Relaxed structures from a DFT study of interstitial B in Si2CN4 (Aea2)

They can include metastable forms and reference structures, such as a clean host or a free molecule. Learned potentials proposed many of the starting structures, and made any amorphous part.

A periodic cell (BC24N96Si48, atomic moments summing to 0.6 μB), relaxed in r2SCAN:
169
Lattice="0 -13.9259 0 0 0 -14.5487 10.9346 -6.963 -7.2743" pbc="T T T"
N 10.772 -8.152 -21.555
C 10.919 -6.957 -21.6
N 10.247 -17.095 -21.086
Si 7.661 -18.05 -19.396
Si 10.399 -16.734 -19.413
Si 8.729 -9.757 -19.406
C 10.904 -13.916 -19.169
N 8.349 -8.133 -19.154
C 8.192 -6.939 -19.164
N 10.775 -15.113 -19.136
N 8.035 -5.745 -19.112
N 8.882 -17.076 -18.663
N 7.512 -10.72 -18.652
N 10.246 -10.101 -18.655
Si 8.719 -16.693 -16.993
Si 7.675 -11.057 -16.974
Si 4.932 -9.744 -16.971
Si 10.397 -9.72 -16.981
Si 5.99 -4.107 -16.98
N 8.353 -15.065 -16.745
C 8.209 -13.869 -16.746
N 8.066 -12.674 -16.688
N 5.295 -8.12 -16.696
N 10.765 -8.087 -16.734
C 5.463 -6.926 -16.732
N 5.63 -5.733 -16.709
N 7.501 -17.649 -16.245
N 10.228 -17.046 -16.23
N 6.152 -10.717 -16.233
N 3.417 -10.115 -16.224
N 8.877 -10.066 -16.23
N 4.768 -3.147 -16.227
Si 7.676 -18.037 -14.579
Si 0.525 -11.105 -14.566
Si 6.004 -11.096 -14.565
Si 2.192 -4.146 -14.56
Si 4.932 -16.738 -14.543
Si 10.392 -16.693 -14.549
Si 3.253 -9.781 -14.543
Si 8.718 -9.729 -14.547
N 8.125 -5.727 -14.405
N 5.266 -15.1 -14.273
N 10.75 -15.069 -14.265
C 5.441 -13.909 -14.312
C 10.915 -13.874 -14.305
N 0.129 -12.724 -14.309
N 5.607 -12.713 -14.289
C 2.702 -6.974 -14.311
C 8.208 -6.924 -14.339
N 2.554 -5.779 -14.32
N 2.841 -8.172 -14.236
N 8.31 -8.124 -14.23
N 6.168 -17.689 -13.817
N 8.883 -17.072 -13.806
N 2.048 -10.785 -13.81
N 7.517 -10.736 -13.814
N 4.789 -10.117 -13.811
N 10.236 -10.084 -13.802
N 0.681 -3.782 -13.802
N 3.419 -3.204 -13.799
Si 6.027 -4.225 -12.157
Si 8.72 -16.738 -12.127
Si 2.172 -11.178 -12.138
Si 7.688 -11.105 -12.143
Si 4.923 -9.846 -12.13
Si 10.393 -9.743 -12.124
N 5.889 -5.912 -12.14
Si 0.51 -4.138 -12.123
Si 3.265 -2.894 -12.113
C 10.931 -20.855 -11.886
C 2.695 -14.004 -11.882
C 8.201 -13.923 -11.892
N 2.464 -12.82 -11.88
N 8.065 -12.725 -11.88
N 0.09 -5.754 -11.867
N 2.921 -15.187 -11.823
N 8.335 -15.118 -11.84
N 10.758 -8.121 -11.833
N 5.045 -8.175 -11.655
C 5.171 -6.752 -11.554
N 7.52 -17.721 -11.378
N 10.244 -17.075 -11.381
N 6.172 -10.759 -11.385
N 0.677 -10.74 -11.383
N 3.426 -10.275 -11.379
N 8.885 -10.13 -11.377
N 2.033 -3.849 -11.367
N 4.773 -3.299 -11.382
B 4.205 -7.527 -10.72
N 3.213 -8.006 -9.81
Si 7.68 -18.079 -9.706
Si 4.932 -16.813 -9.723
Si 10.397 -16.723 -9.705
Si 6.003 -11.152 -9.71
Si 0.515 -11.041 -9.697
Si 3.284 -9.791 -9.736
Si 8.714 -9.785 -9.701
Si 2.168 -4.193 -9.677
N 5.299 -15.172 -9.501
C 5.466 -13.979 -9.519
C 0.022 -13.861 -9.453
C 10.924 -13.904 -9.471
N 5.631 -12.783 -9.486
C 8.19 -6.971 -9.464
N 10.768 -15.098 -9.432
N 0.224 -12.672 -9.385
N 8.287 -8.174 -9.436
N 2.443 -5.829 -9.359
N 8.088 -5.77 -9.424
C 2.441 -7.051 -9.182
N 6.16 -17.747 -8.952
N 8.884 -17.093 -8.956
N 7.51 -10.778 -8.953
N 4.775 -10.188 -8.957
N 10.237 -10.121 -8.956
N 3.422 -3.237 -8.958
N 2.009 -10.589 -8.935
N 0.667 -3.729 -8.95
Si 8.727 -16.743 -7.281
Si 7.67 -11.111 -7.271
Si 2.195 -11.049 -7.281
Si 4.945 -9.786 -7.288
Si 10.398 -9.775 -7.279
Si 0.513 -4.095 -7.277
Si 5.992 -4.141 -7.27
Si 3.263 -2.799 -7.301
N 2.912 -15.078 -7.108
C 2.743 -13.884 -7.133
N 2.58 -12.687 -7.118
N 5.326 -8.153 -7.094
C 5.465 -6.955 -7.058
N 8.348 -15.121 -6.999
C 8.195 -13.926 -7.025
N 8.041 -12.731 -6.986
N 5.602 -5.76 -6.973
N 0.133 -5.716 -7
N 7.511 -17.711 -6.528
N 0.683 -10.7 -6.529
N 6.155 -10.742 -6.524
N 3.428 -10.108 -6.528
N 8.883 -10.134 -6.53
N 2.031 -3.73 -6.53
N 4.776 -3.153 -6.537
Si 4.927 -16.717 -4.86
Si 0.531 -11.071 -4.856
Si 3.269 -9.743 -4.853
Si 2.192 -4.104 -4.861
Si 5.995 -11.081 -4.843
N 5.297 -15.09 -4.598
C 5.456 -13.896 -4.612
N 0.174 -12.7 -4.603
N 5.613 -12.701 -4.565
N 2.9 -8.117 -4.598
C 2.732 -6.924 -4.632
N 2.565 -5.731 -4.606
N 6.143 -17.683 -4.109
N 2.049 -10.712 -4.109
N 4.782 -10.1 -4.102
N 0.679 -3.75 -4.109
N 3.413 -3.145 -4.107
Si 2.202 -11.081 -2.434
Si 0.522 -4.121 -2.437
Si 3.254 -2.793 -2.428
N 2.869 -15.097 -2.162
C 2.724 -13.901 -2.197
N 2.578 -12.705 -2.172
N 0.145 -5.746 -2.173
N 0.686 -10.725 -1.686
N 2.036 -3.768 -1.683

A periodic cell (BC12N48Si24, charge +3), relaxed in HSE06:
85
Lattice="10.9346 0 0 5.4673 -6.963 -7.2743 5.4673 6.963 -7.2743" pbc="T T T"
C 10.831 -0.063 -14.297
C 16.504 -0.007 -14.233
N 19.632 1.431 -12.529
C 19.512 0.165 -12.274
N 19.451 -0.977 -12.059
N 13.4 1.113 -11.956
C 13.627 -0.067 -11.892
N 13.826 -1.244 -11.797
Si 13.12 -4.207 -9.692
Si 7.683 -4.106 -9.707
Si 10.414 -2.81 -9.675
Si 15.836 -2.839 -9.738
Si 11.433 2.799 -9.656
Si 16.96 2.753 -9.692
Si 14.182 4.103 -9.704
Si 8.718 4.201 -9.627
N 16.283 -1.237 -9.539
C 16.457 -0.054 -9.501
N 10.849 -1.207 -9.392
C 10.931 -0.009 -9.419
N 16.653 1.127 -9.42
N 11.004 1.188 -9.414
N 11.59 -3.854 -8.957
N 17.063 -3.805 -8.956
N 14.331 -3.18 -8.952
N 15.709 3.711 -8.969
N 8.873 -3.132 -8.948
N 12.965 3.145 -8.943
N 7.516 3.18 -8.938
N 10.249 3.828 -8.931
Si 6.065 -4.16 -7.33
Si 11.433 -4.168 -7.275
Si 8.718 -2.81 -7.265
Si 14.128 -2.729 -7.332
Si 7.689 2.787 -7.267
Si 13.119 2.81 -7.273
Si 15.864 3.999 -7.312
Si 10.398 4.162 -7.244
N 16.266 5.755 -7.148
N 14.253 -1.107 -7.013
C 8.19 -0.023 -7.002
C 13.882 0.047 -7.029
N 8.025 1.162 -7.015
N 13.555 1.192 -6.994
N 10.752 5.794 -6.962
N 11.363 -5.809 -6.887
N 8.347 -1.211 -6.934
N 5.304 -5.755 -6.84
N 7.478 -3.811 -6.519
N 12.884 -3.553 -6.527
N 10.191 -3.26 -6.517
N 6.16 3.163 -6.511
N 11.618 3.163 -6.522
N 8.877 3.778 -6.519
N 14.35 3.822 -6.531
N 15.539 -3.581 -6.398
B 15.224 -5.042 -6.104
Si 13.128 -3.919 -4.885
Si 10.383 -2.869 -4.855
N 5.457 -1.22 -4.89
Si 11.458 2.766 -4.857
Si 14.21 4.145 -4.857
Si 7.655 -4.203 -4.829
Si 4.958 -2.793 -4.764
C 5.487 -0.017 -4.759
Si 5.974 2.798 -4.832
Si 8.708 4.092 -4.839
N 10.808 -1.255 -4.601
C 11.017 -0.069 -4.62
N 11.252 1.109 -4.589
N 5.521 1.169 -4.616
N 11.633 -3.877 -4.109
N 6.128 -3.826 -4.076
N 8.881 -3.247 -4.094
N 3.411 -3.062 -4.054
N 7.488 3.113 -4.092
N 12.951 3.291 -4.093
N 10.211 3.68 -4.101
N 4.772 3.832 -4.101
N 8.391 -1.222 -2.179
C 2.717 0.045 -2.153
C 8.234 -0.034 -2.18
N 2.877 -1.14 -2.097
N 2.536 1.232 -2.141
N 8.106 1.16 -2.101

A periodic cell (BC12N48Si24, charge +2, net moment 1 μB), relaxed in HSE06:
85
Lattice="10.9346 0 0 5.4673 -6.963 -7.2743 5.4673 6.963 -7.2743" pbc="T T T"
C 10.886 -0.07 -14.284
C 16.491 0.016 -14.246
N 19.558 1.416 -12.553
C 19.483 0.183 -12.237
N 19.447 -0.975 -12.02
C 13.647 -0.059 -11.867
N 13.428 1.122 -11.9
N 13.849 -1.237 -11.796
Si 13.117 -4.192 -9.694
Si 7.688 -4.114 -9.712
Si 15.851 -2.864 -9.722
Si 10.406 -2.801 -9.677
Si 16.961 2.741 -9.685
Si 14.201 4.112 -9.695
Si 11.445 2.816 -9.648
Si 8.719 4.185 -9.635
N 16.323 -1.265 -9.518
C 16.474 -0.077 -9.495
N 10.813 -1.189 -9.394
C 10.922 0.007 -9.414
N 16.648 1.108 -9.429
N 11.021 1.202 -9.393
N 14.329 -3.174 -8.959
N 15.721 3.706 -8.958
N 11.597 -3.822 -8.95
N 17.073 -3.842 -8.943
N 8.872 -3.14 -8.939
N 7.523 3.157 -8.935
N 12.975 3.166 -8.933
N 10.251 3.838 -8.926
Si 6.046 -4.202 -7.304
Si 11.441 -4.132 -7.267
Si 8.701 -2.825 -7.255
Si 14.152 -2.735 -7.324
Si 7.694 2.778 -7.261
Si 13.133 2.832 -7.262
Si 15.891 4.031 -7.297
Si 10.4 4.177 -7.241
N 14.248 -1.087 -7.06
N 5.4 5.728 -7.087
C 8.186 -0.035 -6.996
C 13.872 0.061 -7.049
N 8.07 1.157 -7.011
N 13.538 1.207 -6.989
N 10.735 5.815 -6.962
N 5.314 -5.783 -6.865
N 11.34 -5.785 -6.918
N 8.296 -1.229 -6.927
N 7.478 -3.839 -6.511
N 12.864 -3.491 -6.503
N 10.182 -3.246 -6.509
N 6.162 3.124 -6.51
N 11.624 3.187 -6.515
N 8.881 3.779 -6.512
N 14.367 3.831 -6.526
B 15.012 -5.062 -6.39
N 15.536 -3.55 -6.429
Si 13.136 -3.968 -4.888
N 5.412 -1.234 -4.854
Si 11.47 2.782 -4.853
Si 14.207 4.199 -4.856
Si 7.659 -4.2 -4.815
Si 10.397 -2.866 -4.847
Si 4.951 -2.837 -4.788
Si 5.964 2.785 -4.829
Si 8.71 4.094 -4.832
C 5.467 -0.034 -4.733
N 10.82 -1.247 -4.596
C 11.032 -0.062 -4.626
N 11.265 1.117 -4.606
N 5.524 1.155 -4.593
N 11.635 -3.885 -4.101
N 6.142 -3.819 -4.062
N 8.891 -3.237 -4.088
N 3.416 -3.103 -4.05
N 7.481 3.124 -4.094
N 12.957 3.308 -4.09
N 10.212 3.675 -4.092
N 4.769 3.829 -4.098
N 8.437 -1.212 -2.163
C 2.725 0.03 -2.184
C 8.237 -0.029 -2.196
N 2.595 1.223 -2.205
N 8.058 1.157 -2.16
N 2.84 -1.161 -2.103

A periodic cell (BC12N48Si24, charge +1), relaxed in HSE06:
85
Lattice="10.9346 0 0 5.4673 -6.963 -7.2743 5.4673 6.963 -7.2743" pbc="T T T"
C 16.39 0.022 -14.292
N 13.512 1.254 -11.977
N 19.235 -1.256 -11.851
C 19.123 -0.057 -11.869
C 13.618 0.062 -11.91
N 13.718 -1.134 -11.817
N 19.001 1.135 -11.836
Si 13.156 -4.185 -9.652
Si 10.43 -2.837 -9.68
Si 15.782 -2.665 -9.681
Si 11.431 2.816 -9.681
Si 16.98 2.768 -9.677
Si 8.741 4.153 -9.68
Si 7.586 -4.028 -9.611
Si 14.189 4.107 -9.638
N 10.726 -1.191 -9.454
C 10.902 -0.004 -9.47
N 15.809 -0.991 -9.448
C 16.382 0.06 -9.427
N 16.953 1.116 -9.36
N 11.07 1.185 -9.439
N 11.644 -3.784 -8.91
N 17.133 -3.363 -8.9
N 8.945 -3.282 -8.899
N 14.362 -3.229 -8.889
N 12.92 3.198 -8.9
N 7.47 3.359 -8.879
N 15.647 3.528 -8.9
N 10.22 3.801 -8.905
B 6.4 -6.15 -8.005
C 5.992 6.34 -7.644
Si 8.788 -2.744 -7.252
N 5.662 -5.425 -7.178
Si 11.46 -4.141 -7.234
Si 5.979 -3.788 -7.231
Si 14.127 -2.793 -7.238
N 8.484 -1.092 -7.185
C 8.386 0.097 -7.16
Si 13.057 2.777 -7.237
Si 7.721 2.851 -7.24
Si 15.822 3.783 -7.236
Si 10.392 4.178 -7.222
N 5.445 5.45 -7.17
N 13.504 -1.232 -7.08
C 13.478 -0.037 -7.062
N 8.317 1.294 -7.105
N 10.996 -5.746 -6.984
N 13.434 1.161 -6.991
N 10.832 5.789 -7.014
N 12.989 -3.847 -6.485
N 10.273 -3.137 -6.473
N 15.666 -2.898 -6.463
N 6.173 2.989 -6.464
N 11.576 3.18 -6.458
N 14.326 3.674 -6.461
N 8.853 3.9 -6.482
N 7.497 -3.522 -6.45
Si 13.132 -4.206 -4.819
Si 7.649 -4.067 -4.835
Si 4.897 -2.754 -4.77
Si 10.41 -2.808 -4.789
Si 6.032 2.767 -4.761
Si 11.413 2.82 -4.78
Si 14.188 4.088 -4.792
Si 8.704 4.223 -4.799
N 10.827 -1.187 -4.49
C 10.893 0.012 -4.527
N 10.968 1.212 -4.492
C 5.446 -0.001 -4.381
N 5.65 1.177 -4.388
N 5.224 -1.173 -4.291
N 6.126 -3.753 -4.076
N 11.616 -3.822 -4.069
N 3.385 -3.196 -4.055
N 7.539 3.184 -4.051
N 4.79 3.759 -4.082
N 10.24 3.875 -4.07
N 8.885 -3.153 -4.044
N 12.976 3.086 -4.036
N 2.971 -1.039 -2.271
N 7.996 1.125 -2.16
C 2.565 0.044 -2.125
C 8.266 -0.04 -2.108
N 8.549 -1.209 -2.012
N 1.981 1.136 -1.802

A periodic cell (BC12N48Si24, net moment 1 μB), relaxed in HSE06:
85
Lattice="10.9346 0 0 5.4673 -6.963 -7.2743 5.4673 6.963 -7.2743" pbc="T T T"
C 16.377 0.027 -14.263
N 19.266 -1.224 -11.86
C 19.138 -0.028 -11.871
C 13.606 0.052 -11.894
N 13.506 1.246 -11.93
N 13.703 -1.145 -11.821
N 19.002 1.163 -11.832
Si 10.42 -2.83 -9.672
Si 15.787 -2.686 -9.67
Si 11.391 2.839 -9.662
Si 16.983 2.756 -9.673
Si 8.692 4.277 -9.65
Si 13.144 -4.192 -9.646
Si 7.594 -4.088 -9.609
Si 14.178 4.094 -9.634
N 10.752 -1.183 -9.451
N 15.778 -1.005 -9.452
C 10.89 0.009 -9.453
C 16.359 0.042 -9.439
N 16.937 1.094 -9.38
N 11.024 1.203 -9.406
N 11.637 -3.782 -8.903
N 17.139 -3.374 -8.898
N 8.934 -3.253 -8.904
N 14.356 -3.244 -8.884
N 12.901 3.199 -8.897
N 7.476 3.308 -8.886
N 15.63 3.497 -8.902
N 10.199 3.84 -8.898
B 6.532 -6.177 -8.07
C 6.132 6.296 -7.724
Si 8.764 -2.757 -7.253
N 5.511 5.445 -7.251
N 5.731 -5.505 -7.226
Si 11.446 -4.133 -7.226
Si 5.979 -3.863 -7.245
Si 14.134 -2.807 -7.232
N 8.454 -1.104 -7.153
Si 7.712 2.844 -7.247
Si 13.059 2.794 -7.232
Si 15.836 3.804 -7.247
Si 10.377 4.19 -7.22
N 13.57 -1.219 -7.063
C 13.513 -0.024 -7.051
C 8.361 0.085 -7.124
N 8.296 1.281 -7.06
N 10.994 -5.741 -6.974
N 13.44 1.173 -6.994
N 10.823 5.795 -6.948
N 12.97 -3.828 -6.477
N 10.256 -3.134 -6.471
N 15.66 -2.979 -6.458
N 6.165 2.987 -6.459
N 11.572 3.189 -6.462
N 14.333 3.704 -6.469
N 8.847 3.882 -6.475
N 7.487 -3.548 -6.443
Si 13.134 -4.168 -4.803
Si 7.632 -4.076 -4.824
Si 4.883 -2.771 -4.768
Si 10.395 -2.807 -4.786
Si 6.018 2.769 -4.758
Si 11.419 2.833 -4.782
Si 14.185 4.104 -4.793
Si 8.697 4.208 -4.796
N 10.791 -1.179 -4.499
C 10.886 0.018 -4.535
N 10.976 1.217 -4.516
N 5.258 -1.178 -4.365
C 5.447 0.001 -4.403
N 5.651 1.179 -4.377
N 6.11 -3.766 -4.061
N 11.604 -3.817 -4.065
N 4.787 3.774 -4.078
N 10.23 3.867 -4.063
N 3.369 -3.153 -4.037
N 8.871 -3.154 -4.04
N 12.97 3.119 -4.041
N 7.529 3.178 -4.044
C 2.779 0.153 -2.388
N 2.822 -1.054 -2.095
C 8.259 -0.049 -2.098
N 7.982 1.116 -2.149
N 8.544 -1.217 -2.006
N 2.049 1.159 -1.844

A periodic cell (BC12N48Si24, charge -1), relaxed in HSE06:
85
Lattice="10.9346 0 0 5.4673 -6.963 -7.2743 5.4673 6.963 -7.2743" pbc="T T T"
C 16.408 -0.013 -14.304
B 12.009 -0.12 -13.627
C 13.102 -0.099 -12.436
N 13.638 -1.21 -12.009
C 19.138 0.034 -11.859
N 13.385 1.077 -11.916
N 18.947 1.217 -11.85
N 19.328 -1.149 -11.796
Si 13.138 -4.157 -9.699
Si 7.659 -4.134 -9.705
Si 10.406 -2.818 -9.685
Si 15.856 -2.802 -9.711
Si 11.486 2.808 -9.688
Si 16.913 2.85 -9.681
Si 8.744 4.145 -9.685
Si 14.198 4.136 -9.705
C 16.372 0.024 -9.469
N 10.784 -1.192 -9.423
N 16.264 -1.173 -9.422
C 10.945 -0.003 -9.438
N 11.086 1.187 -9.39
N 16.501 1.219 -9.447
N 17.066 -3.811 -8.953
N 11.62 -3.792 -8.939
N 8.882 -3.179 -8.945
N 14.35 -3.179 -8.942
N 7.511 3.182 -8.948
N 12.998 3.171 -8.924
N 10.261 3.78 -8.948
N 15.73 3.869 -8.919
Si 6.024 -4.211 -7.269
Si 11.462 -4.155 -7.264
Si 8.724 -2.828 -7.264
Si 14.209 -2.826 -7.267
Si 7.671 2.814 -7.271
Si 10.414 4.123 -7.268
C 15.771 -6.833 -7.213
Si 13.185 2.844 -7.249
Si 15.923 4.259 -7.233
N 5.891 -5.943 -7.016
N 11.117 -5.789 -6.999
N 8.409 -1.186 -7.013
N 13.91 -1.168 -7.008
C 8.168 -0.014 -7.049
C 13.749 0.023 -7.018
N 7.92 1.158 -7.038
N 13.598 1.215 -6.972
N 10.769 5.763 -7.025
N 5.533 5.908 -6.931
N 7.506 -3.772 -6.523
N 12.963 -3.749 -6.509
N 15.7 -3.283 -6.518
N 10.239 -3.195 -6.52
N 6.173 3.231 -6.51
N 11.656 3.182 -6.516
N 8.928 3.704 -6.527
N 14.38 3.877 -6.516
Si 7.664 -4.278 -4.851
Si 4.957 -2.846 -4.855
Si 8.66 4.213 -4.871
Si 13.133 -4.11 -4.836
Si 10.372 -2.828 -4.843
Si 5.999 2.82 -4.843
Si 11.441 2.841 -4.841
Si 14.202 4.185 -4.828
N 5.325 -1.197 -4.701
C 5.454 -0.005 -4.686
N 10.686 -1.171 -4.611
C 10.898 0.011 -4.62
N 5.574 1.189 -4.635
N 11.112 1.192 -4.585
N 6.165 -3.777 -4.076
N 11.629 -3.734 -4.08
N 8.89 -3.262 -4.088
N 3.432 -3.158 -4.091
N 7.513 3.13 -4.095
N 12.965 3.219 -4.099
N 4.776 3.785 -4.086
N 10.214 3.809 -4.111
N 8.3 -1.202 -2.246
C 2.75 0.006 -2.212
C 8.172 -0.011 -2.206
N 2.596 1.194 -2.234
N 2.908 -1.183 -2.141
N 8.017 1.176 -2.149

A periodic cell (BC12N48Si24, charge -2, net moment 1 μB), relaxed in HSE06:
85
Lattice="10.9346 0 0 5.4673 -6.963 -7.2743 5.4673 6.963 -7.2743" pbc="T T T"
C 16.407 0.015 -14.27
C 21.125 0.073 -13.71
C 20.016 0.127 -12.671
N 19.59 1.326 -12.332
N 19.557 -1.003 -12.156
N 13.834 -1.23 -11.877
C 13.644 -0.046 -11.867
N 13.451 1.139 -11.804
Si 7.641 -4.271 -9.658
Si 13.114 -4.138 -9.681
Si 15.869 -2.851 -9.693
Si 10.356 -2.812 -9.675
Si 16.97 2.767 -9.702
Si 11.417 2.862 -9.658
Si 14.227 4.133 -9.699
N 16.221 -1.202 -9.555
Si 8.622 4.295 -9.617
C 16.363 -0.017 -9.49
N 10.691 -1.158 -9.385
C 10.865 0.031 -9.413
N 11.052 1.219 -9.375
N 16.475 1.173 -9.373
N 7.553 3.034 -8.953
N 15.761 3.804 -8.967
N 11.611 -3.754 -8.937
N 17.06 -3.77 -8.894
N 8.872 -3.254 -8.914
N 14.342 -3.176 -8.941
N 12.971 3.209 -8.944
N 10.22 3.871 -8.93
Si 11.476 -4.122 -7.259
Si 8.691 -2.891 -7.25
Si 14.203 -2.789 -7.263
Si 7.657 2.769 -7.268
Si 13.149 2.862 -7.265
Si 10.38 4.174 -7.252
Si 15.89 4.22 -7.284
Si 5.931 -4.214 -7.234
N 5.554 -5.911 -7.067
N 13.976 -1.121 -7.074
C 13.705 0.045 -7.066
N 16.243 5.927 -7.106
N 11.204 -5.779 -7.025
N 8.314 -1.249 -6.996
C 8.134 -0.062 -6.989
N 13.44 1.212 -7.021
N 7.944 1.123 -6.923
N 10.678 5.809 -6.913
N 7.473 -3.856 -6.488
N 12.938 -3.649 -6.511
N 10.212 -3.231 -6.501
N 15.689 -3.198 -6.48
N 6.167 3.239 -6.514
N 11.637 3.231 -6.514
N 8.895 3.706 -6.501
N 14.394 3.783 -6.543
Si 13.304 -4.23 -4.885
Si 14.217 4.317 -4.873
Si 7.654 -4.178 -4.809
Si 10.47 -2.894 -4.831
Si 4.905 -2.803 -4.798
Si 5.959 2.849 -4.844
Si 11.521 2.819 -4.84
Si 8.729 4.087 -4.839
N 11.194 1.144 -4.66
N 5.378 -1.177 -4.617
N 10.827 -1.236 -4.599
C 5.457 0.02 -4.639
C 11.018 -0.046 -4.642
N 5.56 1.215 -4.635
N 11.69 -3.911 -4.12
N 6.147 -3.772 -4.062
N 8.926 -3.239 -4.088
N 7.49 3.157 -4.086
N 12.995 3.271 -4.065
N 10.23 3.698 -4.083
N 4.773 3.815 -4.075
N 3.39 -3.071 -4.038
N 8.39 -1.183 -2.224
C 8.198 0 -2.207
N 8.004 1.184 -2.154
N 2.398 1.079 -2.104
N 2.563 -1.228 -1.85
C 1.99 -0.067 -1.584
B 0.743 -0.057 -0.511

A periodic cell (BC12N48Si24, charge -3), relaxed in HSE06:
85
Lattice="10.9346 0 0 5.4673 -6.963 -7.2743 5.4673 6.963 -7.2743" pbc="T T T"
C 10.94 0.026 -14.289
N 19.231 -1.201 -11.881
N 13.862 -1.137 -11.891
C 19.072 -0.013 -11.919
C 13.72 0.053 -11.924
N 13.567 1.243 -11.889
N 18.92 1.175 -11.889
Si 7.666 -4.287 -9.707
Si 13.154 -4.046 -9.728
Si 10.373 -2.792 -9.739
Si 15.905 -2.793 -9.703
Si 11.491 2.832 -9.739
Si 16.934 2.862 -9.701
Si 8.716 4.188 -9.721
Si 14.228 4.231 -9.706
N 16.311 -1.155 -9.491
N 10.545 -1.111 -9.496
C 10.948 0.018 -9.524
C 16.396 0.041 -9.503
N 11.356 1.147 -9.511
N 16.472 1.238 -9.467
N 11.68 -3.595 -8.979
N 8.893 -3.246 -8.977
N 12.988 3.282 -8.971
N 10.206 3.638 -8.983
N 17.098 -3.756 -8.938
N 14.383 -3.099 -8.948
N 7.507 3.15 -8.949
N 15.728 3.837 -8.935
Si 11.446 -4.225 -7.365
Si 10.402 4.256 -7.371
N 11.084 -5.811 -7.323
Si 5.965 -4.095 -7.26
Si 8.74 -2.856 -7.316
Si 14.193 -2.777 -7.258
Si 7.676 2.813 -7.27
Si 13.131 2.896 -7.299
N 10.761 5.852 -7.255
Si 15.915 4.145 -7.237
N 8.373 -1.209 -7.081
C 8.217 -0.019 -7.072
C 13.646 0.055 -7.069
N 13.503 1.247 -7.078
N 5.549 -5.737 -6.979
N 13.77 -1.139 -7.032
N 8.08 1.173 -7.03
N 5.373 5.789 -6.974
N 12.967 -3.783 -6.562
N 10.245 -3.218 -6.551
N 11.627 3.268 -6.558
N 8.899 3.801 -6.55
N 7.502 -3.768 -6.534
N 15.719 -3.078 -6.5
N 6.149 3.107 -6.492
N 14.371 3.816 -6.533
Si 7.679 -4.093 -4.858
Si 13.132 -4.138 -4.885
Si 10.422 -2.807 -4.896
Si 11.459 2.859 -4.899
Si 8.749 4.182 -4.888
Si 4.937 -2.653 -4.78
Si 5.987 2.688 -4.764
Si 14.185 4.136 -4.848
N 10.803 -1.166 -4.688
C 10.919 0.029 -4.722
N 11.008 1.224 -4.744
N 5.279 -1.099 -4.383
N 5.689 1.192 -4.184
N 6.165 -3.754 -4.131
N 11.622 -3.76 -4.109
N 3.408 -3.204 -4.127
N 8.907 -3.121 -4.108
N 7.534 3.237 -4.128
N 12.967 3.156 -4.117
N 4.781 3.823 -4.139
N 10.254 3.812 -4.105
C 5.32 0.022 -3.7
N 2.803 -1.21 -2.188
N 8.46 -1.083 -2.205
B 4.731 0.05 -2.179
C 3.16 0.057 -2.206
C 8.276 0.106 -2.205
N 2.318 1.055 -2.24
N 8.121 1.292 -2.158
C 5.303 0.022 -0.65

A periodic cell (BC12N48Si24, charge +3), relaxed in DD-RSH-CAM:
85
Lattice="10.9346 0 0 5.4673 -6.963 -7.2743 5.4673 6.963 -7.2743" pbc="T T T"
C 10.813 -0.053 -14.298
C 16.477 -0.012 -14.268
N 19.636 1.409 -12.522
C 19.531 0.142 -12.28
N 19.479 -0.994 -12.081
N 13.392 1.115 -11.959
C 13.637 -0.055 -11.913
N 13.854 -1.222 -11.845
Si 13.123 -4.198 -9.684
Si 7.688 -4.119 -9.692
Si 10.415 -2.816 -9.668
Si 15.845 -2.833 -9.721
Si 16.963 2.762 -9.688
Si 14.191 4.115 -9.693
Si 11.446 2.8 -9.647
Si 8.723 4.193 -9.621
N 16.245 -1.22 -9.512
C 10.928 -0.008 -9.453
C 16.45 -0.047 -9.511
N 16.673 1.124 -9.474
N 10.788 -1.193 -9.444
N 11.056 1.177 -9.44
N 11.612 -3.816 -8.933
N 17.081 -3.779 -8.934
N 8.893 -3.173 -8.926
N 14.353 -3.212 -8.931
N 7.509 3.196 -8.922
N 12.967 3.175 -8.926
N 15.708 3.7 -8.947
N 10.239 3.793 -8.917
Si 11.433 -4.17 -7.263
Si 6.068 -4.147 -7.311
Si 8.728 -2.806 -7.255
Si 14.125 -2.747 -7.32
Si 7.693 2.79 -7.258
Si 13.121 2.805 -7.267
Si 15.87 3.999 -7.296
Si 10.406 4.154 -7.241
N 16.229 5.773 -7.138
N 8.368 -1.197 -6.986
N 14.18 -1.121 -7.026
C 8.188 -0.018 -7.034
C 13.835 0.033 -7.047
N 7.998 1.156 -7.038
N 13.526 1.175 -7.023
N 10.74 5.794 -6.998
N 11.313 -5.815 -6.928
N 5.301 -5.745 -6.843
N 7.48 -3.787 -6.5
N 12.891 -3.58 -6.514
N 10.198 -3.256 -6.5
N 6.176 3.186 -6.494
N 11.637 3.188 -6.502
N 8.898 3.754 -6.504
N 14.367 3.781 -6.513
N 15.54 -3.594 -6.377
B 15.22 -5.058 -6.096
Si 13.132 -3.931 -4.873
N 5.398 -1.215 -4.873
Si 7.665 -4.198 -4.816
Si 10.386 -2.846 -4.845
C 5.492 -0.021 -4.764
Si 5.992 2.797 -4.825
Si 11.458 2.78 -4.845
Si 8.717 4.104 -4.835
Si 14.22 4.116 -4.847
Si 4.957 -2.802 -4.749
N 10.779 -1.223 -4.611
C 10.997 -0.047 -4.632
N 11.234 1.124 -4.608
N 5.588 1.156 -4.646
N 6.148 -3.803 -4.058
N 11.645 -3.834 -4.095
N 8.897 -3.256 -4.076
N 7.489 3.152 -4.074
N 12.951 3.291 -4.073
N 10.214 3.692 -4.084
N 4.772 3.793 -4.083
N 3.42 -3.099 -4.039
N 8.42 -1.206 -2.185
C 2.716 0.034 -2.171
C 8.228 -0.03 -2.197
N 2.501 1.209 -2.155
N 2.909 -1.138 -2.128
N 8.059 1.152 -2.138
